Relaxed structures: Ti5MoCo4

Biaxial strain was applied to Ti5MoCo4 in the (110) plane. Positive strain is tensile. The atoms and the rest of the lattice relaxed, so that the only stress is the imposed one.

Ti5MoCo4 (P4/mmm), -1.5% biaxial strain in the (110) plane, relaxed in r2SCAN:
{"group": "Cmmm", "cell": {"a": 4.22, "b": 4.349, "c": 14.433}, "sites": [["Co", "4l", 0, 0.5, 0.0961], ["Co", "4l", 0, 0.5, 0.2875], ["Mo", "2c", 0, 0.5, 0.5], ["Ti", "2a", 0, 0, 0], ["Ti", "4k", 0, 0, 0.1949], ["Ti", "4k", 0, 0, 0.3935]]}

Ti5MoCo4 (P4/mmm), -1.5% biaxial strain in the (110) plane, relaxed in PBEsol:
{"group": "Cmmm", "cell": {"a": 4.194, "b": 4.326, "c": 14.315}, "sites": [["Co", "4l", 0, 0.5, 0.0963], ["Co", "4l", 0, 0.5, 0.2881], ["Mo", "2c", 0, 0.5, 0.5], ["Ti", "2a", 0, 0, 0], ["Ti", "4k", 0, 0, 0.195], ["Ti", "4k", 0, 0, 0.3934]]}

Ti5MoCo4 (P4/mmm), -1.5% biaxial strain in the (110) plane, relaxed in r2SCAN+rVV10:
{"group": "Cmmm", "cell": {"a": 4.208, "b": 4.336, "c": 14.392}, "sites": [["Co", "4l", 0, 0.5, 0.0962], ["Co", "4l", 0, 0.5, 0.2876], ["Mo", "2c", 0, 0.5, 0.5], ["Ti", "2a", 0, 0, 0], ["Ti", "4k", 0, 0, 0.1949], ["Ti", "4k", 0, 0, 0.3934]]}

Ti5MoCo4 (P4/mmm), -1.5% biaxial strain in the (110) plane, relaxed in HSE06:
{"group": "Cmmm", "cell": {"a": 4.214, "b": 4.335, "c": 14.385}, "sites": [["Co", "4l", 0, 0.5, 0.0956], ["Co", "4l", 0, 0.5, 0.2859], ["Mo", "2c", 0, 0.5, 0.5], ["Ti", "2a", 0, 0, 0], ["Ti", "4k", 0, 0, 0.1951], ["Ti", "4k", 0, 0, 0.3949]]}

Ti5MoCo4 (P4/mmm), -0.75% biaxial strain in the (110) plane, relaxed in r2SCAN:
{"group": "Cmmm", "cell": {"a": 4.252, "b": 4.317, "c": 14.542}, "sites": [["Co", "4l", 0, 0.5, 0.0961], ["Co", "4l", 0, 0.5, 0.2875], ["Mo", "2c", 0, 0.5, 0.5], ["Ti", "2a", 0, 0, 0], ["Ti", "4k", 0, 0, 0.1949], ["Ti", "4k", 0, 0, 0.3935]]}

Ti5MoCo4 (P4/mmm), -0.75% biaxial strain in the (110) plane, relaxed in PBEsol:
{"group": "Cmmm", "cell": {"a": 4.226, "b": 4.293, "c": 14.424}, "sites": [["Co", "4l", 0, 0.5, 0.0964], ["Co", "4l", 0, 0.5, 0.2881], ["Mo", "2c", 0, 0.5, 0.5], ["Ti", "2a", 0, 0, 0], ["Ti", "4k", 0, 0, 0.195], ["Ti", "4k", 0, 0, 0.3934]]}

Ti5MoCo4 (P4/mmm), -0.75% biaxial strain in the (110) plane, relaxed in r2SCAN+rVV10:
{"group": "Cmmm", "cell": {"a": 4.24, "b": 4.305, "c": 14.502}, "sites": [["Co", "4l", 0, 0.5, 0.0962], ["Co", "4l", 0, 0.5, 0.2876], ["Mo", "2c", 0, 0.5, 0.5], ["Ti", "2a", 0, 0, 0], ["Ti", "4k", 0, 0, 0.1949], ["Ti", "4k", 0, 0, 0.3934]]}

Ti5MoCo4 (P4/mmm), -0.75% biaxial strain in the (110) plane, relaxed in HSE06:
{"group": "Cmmm", "cell": {"a": 4.246, "b": 4.307, "c": 14.494}, "sites": [["Co", "4l", 0, 0.5, 0.0955], ["Co", "4l", 0, 0.5, 0.2857], ["Mo", "2c", 0, 0.5, 0.5], ["Ti", "2a", 0, 0, 0], ["Ti", "4k", 0, 0, 0.1951], ["Ti", "4k", 0, 0, 0.395]]}

Ti5MoCo4 (P4/mmm), +0.75% biaxial strain in the (110) plane, relaxed in r2SCAN:
{"group": "Cmmm", "cell": {"a": 4.25, "b": 4.316, "c": 14.762}, "sites": [["Co", "4l", 0, 0.5, 0.0962], ["Co", "4l", 0, 0.5, 0.2873], ["Mo", "2c", 0, 0.5, 0.5], ["Ti", "2a", 0, 0, 0], ["Ti", "4k", 0, 0, 0.1948], ["Ti", "4k", 0, 0, 0.3934]]}

Ti5MoCo4 (P4/mmm), +0.75% biaxial strain in the (110) plane, relaxed in PBEsol:
{"group": "Cmmm", "cell": {"a": 4.223, "b": 4.29, "c": 14.642}, "sites": [["Co", "4l", 0, 0.5, 0.0965], ["Co", "4l", 0, 0.5, 0.2882], ["Mo", "2c", 0, 0.5, 0.5], ["Ti", "2a", 0, 0, 0], ["Ti", "4k", 0, 0, 0.1949], ["Ti", "4k", 0, 0, 0.3933]]}

Ti5MoCo4 (P4/mmm), +0.75% biaxial strain in the (110) plane, relaxed in r2SCAN+rVV10:
{"group": "Cmmm", "cell": {"a": 4.238, "b": 4.304, "c": 14.721}, "sites": [["Co", "4l", 0, 0.5, 0.0962], ["Co", "4l", 0, 0.5, 0.2874], ["Mo", "2c", 0, 0.5, 0.5], ["Ti", "2a", 0, 0, 0], ["Ti", "4k", 0, 0, 0.1948], ["Ti", "4k", 0, 0, 0.3932]]}

Ti5MoCo4 (P4/mmm), +0.75% biaxial strain in the (110) plane, relaxed in HSE06:
{"group": "Cmmm", "cell": {"a": 4.244, "b": 4.31, "c": 14.713}, "sites": [["Co", "4l", 0, 0.5, 0.0954], ["Co", "4l", 0, 0.5, 0.2852], ["Mo", "2c", 0, 0.5, 0.5], ["Ti", "2a", 0, 0, 0], ["Ti", "4k", 0, 0, 0.1951], ["Ti", "4k", 0, 0, 0.3952]]}

Ti5MoCo4 (P4/mmm), +1.5% biaxial strain in the (110) plane, relaxed in r2SCAN:
{"group": "Cmmm", "cell": {"a": 4.216, "b": 4.348, "c": 14.872}, "sites": [["Co", "4l", 0, 0.5, 0.0962], ["Co", "4l", 0, 0.5, 0.2871], ["Mo", "2c", 0, 0.5, 0.5], ["Ti", "2a", 0, 0, 0], ["Ti", "4k", 0, 0, 0.1947], ["Ti", "4k", 0, 0, 0.3932]]}

Ti5MoCo4 (P4/mmm), +1.5% biaxial strain in the (110) plane, relaxed in PBEsol:
{"group": "Cmmm", "cell": {"a": 4.189, "b": 4.322, "c": 14.751}, "sites": [["Co", "4l", 0, 0.5, 0.0966], ["Co", "4l", 0, 0.5, 0.2881], ["Mo", "2c", 0, 0.5, 0.5], ["Ti", "2a", 0, 0, 0], ["Ti", "4k", 0, 0, 0.1949], ["Ti", "4k", 0, 0, 0.3932]]}

Ti5MoCo4 (P4/mmm), +1.5% biaxial strain in the (110) plane, relaxed in r2SCAN+rVV10:
{"group": "Cmmm", "cell": {"a": 4.205, "b": 4.336, "c": 14.831}, "sites": [["Co", "4l", 0, 0.5, 0.0962], ["Co", "4l", 0, 0.5, 0.2873], ["Mo", "2c", 0, 0.5, 0.5], ["Ti", "2a", 0, 0, 0], ["Ti", "4k", 0, 0, 0.1947], ["Ti", "4k", 0, 0, 0.3931]]}

Ti5MoCo4 (P4/mmm), +1.5% biaxial strain in the (110) plane, relaxed in HSE06:
{"group": "Cmmm", "cell": {"a": 4.214, "b": 4.342, "c": 14.823}, "sites": [["Co", "4l", 0, 0.5, 0.0953], ["Co", "4l", 0, 0.5, 0.2849], ["Mo", "2c", 0, 0.5, 0.5], ["Ti", "2a", 0, 0, 0], ["Ti", "4k", 0, 0, 0.195], ["Ti", "4k", 0, 0, 0.3951]]}

Ti5MoCo4 (P4/mmm), +1.5% biaxial strain in the (110) plane, other dimensions held, relaxed in r2SCAN:
{"group": "Cmmm", "cell": {"a": 4.284, "b": 4.348, "c": 14.872}, "sites": [["Co", "4l", 0, 0.5, 0.096], ["Co", "4l", 0, 0.5, 0.2869], ["Mo", "2c", 0, 0.5, 0.5], ["Ti", "2a", 0, 0, 0], ["Ti", "4k", 0, 0, 0.1948], ["Ti", "4k", 0, 0, 0.3937]]}

Ti5MoCo4 (P4/mmm), +1.5% biaxial strain in the (110) plane, other dimensions held, relaxed in PBEsol:
{"group": "Cmmm", "cell": {"a": 4.258, "b": 4.322, "c": 14.751}, "sites": [["Co", "4l", 0, 0.5, 0.0964], ["Co", "4l", 0, 0.5, 0.2878], ["Mo", "2c", 0, 0.5, 0.5], ["Ti", "2a", 0, 0, 0], ["Ti", "4k", 0, 0, 0.1949], ["Ti", "4k", 0, 0, 0.3936]]}

Ti5MoCo4 (P4/mmm), +1.5% biaxial strain in the (110) plane, other dimensions held, relaxed in r2SCAN+rVV10:
{"group": "Cmmm", "cell": {"a": 4.272, "b": 4.336, "c": 14.831}, "sites": [["Co", "4l", 0, 0.5, 0.0961], ["Co", "4l", 0, 0.5, 0.287], ["Mo", "2c", 0, 0.5, 0.5], ["Ti", "2a", 0, 0, 0], ["Ti", "4k", 0, 0, 0.1948], ["Ti", "4k", 0, 0, 0.3935]]}

Ti5MoCo4 (P4/mmm), +1.5% biaxial strain in the (110) plane, other dimensions held, relaxed in HSE06:
{"group": "Cmmm", "cell": {"a": 4.278, "b": 4.342, "c": 14.823}, "sites": [["Co", "4l", 0, 0.5, 0.0953], ["Co", "4l", 0, 0.5, 0.2848], ["Mo", "2c", 0, 0.5, 0.5], ["Ti", "2a", 0, 0, 0], ["Ti", "4k", 0, 0, 0.1951], ["Ti", "4k", 0, 0, 0.3955]]}
